Relaxed structures: Hf3TiAl2C2

In Hf3TiAl2C2, one Ti atom in 4 was replaced by Zr, Nb or W. All runs used one cell of 32 atoms, in which the atoms and the lattice relaxed.

Hf3TiAl2C2 (P3m1), relaxed in PBEsol (VASP):
{"group": "P3m1", "cell": {"a": 3.197, "c": 14.139}, "sites": [["Al", "1a", 0, 0, 0.2526], ["Al", "1c", "2/3", "1/3", 0.7422], ["C", "1b", "1/3", "2/3", 0.5085], ["C", "1b", "1/3", "2/3", 0.9977], ["Hf", "1a", 0, 0, 0.909], ["Hf", "1c", "2/3", "1/3", 0.0859], ["Hf", "1c", "2/3", "1/3", 0.4193], ["Ti", "1a", 0, 0, 0.5849]]}

Zr substituting for Ti in Hf3TiAl2C2 (P3m1), 1 in 4, relaxed in r2SCAN (VASP):
{"group": "P3m1", "cell": {"a": 6.463, "c": 14.224}, "sites": [["Al", "1a", 0, 0, 0.748], ["Al", "1b", "1/3", "2/3", 0.2579], ["Al", "3d", 0.3614, 0.1807, 0.2542], ["Al", "3d", 0.5014, 0.0027, 0.7485], ["C", "1c", "2/3", "1/3", 0.0006], ["C", "1c", "2/3", "1/3", 0.4942], ["C", "3d", 0.1662, 0.3324, 0.0018], ["C", "3d", 0.1694, 0.3387, 0.495], ["Hf", "1a", 0, 0, 0.0922], ["Hf", "1b", "1/3", "2/3", 0.5841], ["Hf", "1b", "1/3", "2/3", 0.9132], ["Hf", "3d", 0, 0.5, 0.0889], ["Hf", "3d", 0.3326, 0.1663, 0.9136], ["Hf", "3d", 0.3335, 0.1668, 0.5827], ["Ti", "3d", 0.5003, 0.0005, 0.4166], ["Zr", "1a", 0, 0, 0.4063]]}

Zr substituting for Ti in Hf3TiAl2C2 (P3m1), 1 in 4, relaxed in PBEsol (VASP):
{"group": "P3m1", "cell": {"a": 6.425, "c": 14.189}, "sites": [["Al", "1a", 0, 0, 0.7479], ["Al", "1b", "1/3", "2/3", 0.2584], ["Al", "3d", 0.3569, 0.1784, 0.2545], ["Al", "3d", 0.5013, 0.0027, 0.7484], ["C", "1c", "2/3", "1/3", 0.0009], ["C", "1c", "2/3", "1/3", 0.4934], ["C", "3d", 0.1663, 0.3325, 0.0018], ["C", "3d", 0.1694, 0.3389, 0.4946], ["Hf", "1a", 0, 0, 0.0916], ["Hf", "1b", "1/3", "2/3", 0.5837], ["Hf", "1b", "1/3", "2/3", 0.9136], ["Hf", "3d", 0.0001, 0.5001, 0.0888], ["Hf", "3d", 0.3327, 0.1664, 0.914], ["Hf", "3d", 0.3338, 0.1669, 0.582], ["Ti", "3d", 0.5001, 0.0001, 0.417], ["Zr", "1a", 0, 0, 0.4071]]}

Nb substituting for Ti in Hf3TiAl2C2 (P3m1), 1 in 4, relaxed in r2SCAN (VASP):
{"group": "P3m1", "cell": {"a": 6.438, "c": 14.169}, "sites": [["Al", "1a", 0, 0, 0.748], ["Al", "1b", "1/3", "2/3", 0.2566], ["Al", "3d", 0.3382, 0.1691, 0.2569], ["Al", "3d", 0.5004, 0.0008, 0.748], ["C", "1c", "2/3", "1/3", 0.002], ["C", "1c", "2/3", "1/3", 0.4927], ["C", "3d", 0.1665, 0.333, 0.0021], ["C", "3d", 0.1673, 0.3345, 0.4926], ["Hf", "1a", 0, 0, 0.0918], ["Hf", "1b", "1/3", "2/3", 0.5815], ["Hf", "1b", "1/3", "2/3", 0.9137], ["Hf", "3d", 0.3332, 0.1666, 0.9137], ["Hf", "3d", 0.3337, 0.1669, 0.5821], ["Hf", "3d", 0.5001, 0.0001, 0.0908], ["Nb", "1a", 0, 0, 0.4123], ["Ti", "3d", 0.5001, 0.0001, 0.4141]]}

Nb substituting for Ti in Hf3TiAl2C2 (P3m1), 1 in 4, relaxed in PBEsol (VASP):
{"group": "P3m1", "cell": {"a": 6.402, "c": 14.128}, "sites": [["Al", "1a", 0, 0, 0.7479], ["Al", "1b", "1/3", "2/3", 0.2571], ["Al", "3d", 0.3375, 0.1688, 0.2572], ["Al", "3d", 0.5003, 0.0007, 0.7479], ["C", "1c", "2/3", "1/3", 0.0023], ["C", "1c", "2/3", "1/3", 0.4921], ["C", "3d", 0.1665, 0.333, 0.0024], ["C", "3d", 0.1673, 0.3346, 0.4921], ["Hf", "1a", 0, 0, 0.0917], ["Hf", "1b", "1/3", "2/3", 0.5808], ["Hf", "1b", "1/3", "2/3", 0.9142], ["Hf", "3d", 0.3331, 0.1666, 0.9142], ["Hf", "3d", 0.3338, 0.1669, 0.5814], ["Hf", "3d", 0.5, 0.0001, 0.0908], ["Nb", "1a", 0, 0, 0.4125], ["Ti", "3d", 0.5001, 0.0002, 0.4145]]}

W substituting for Ti in Hf3TiAl2C2 (P3m1), 1 in 4, relaxed in r2SCAN (VASP):
{"group": "P3m1", "cell": {"a": 6.422, "c": 14.109}, "sites": [["Al", "1a", 0, 0, 0.7479], ["Al", "1b", "1/3", "2/3", 0.2561], ["Al", "3d", 0.001, 0.5005, 0.7475], ["Al", "3d", 0.3247, 0.1623, 0.2591], ["C", "1c", "2/3", "1/3", 0.0031], ["C", "1c", "2/3", "1/3", 0.492], ["C", "3d", 0.1657, 0.3315, 0.4909], ["C", "3d", 0.1668, 0.3336, 0.0025], ["Hf", "1a", 0, 0, 0.0909], ["Hf", "1b", "1/3", "2/3", 0.5792], ["Hf", "1b", "1/3", "2/3", 0.914], ["Hf", "3d", 0.0002, 0.5001, 0.0926], ["Hf", "3d", 0.3335, 0.1668, 0.5819], ["Hf", "3d", 0.3337, 0.1669, 0.9138], ["Ti", "3d", 0.5008, 0.0015, 0.4122], ["W", "1a", 0, 0, 0.4156]]}

W substituting for Ti in Hf3TiAl2C2 (P3m1), 1 in 4, relaxed in PBEsol (VASP):
{"group": "P3m1", "cell": {"a": 6.387, "c": 14.07}, "sites": [["Al", "1a", 0, 0, 0.7478], ["Al", "1b", "1/3", "2/3", 0.2566], ["Al", "3d", 0.0005, 0.5003, 0.7474], ["Al", "3d", 0.3264, 0.1632, 0.2593], ["C", "1c", "2/3", "1/3", 0.0032], ["C", "1c", "2/3", "1/3", 0.4916], ["C", "3d", 0.1658, 0.3316, 0.4904], ["C", "3d", 0.1668, 0.3335, 0.0027], ["Hf", "1a", 0, 0, 0.0912], ["Hf", "1b", "1/3", "2/3", 0.5786], ["Hf", "1b", "1/3", "2/3", 0.9144], ["Hf", "3d", 0.0001, 0.5001, 0.0925], ["Hf", "3d", 0.3336, 0.1668, 0.9142], ["Hf", "3d", 0.3336, 0.1668, 0.5813], ["Ti", "3d", 0.5009, 0.0018, 0.4127], ["W", "1a", 0, 0, 0.4155]]}
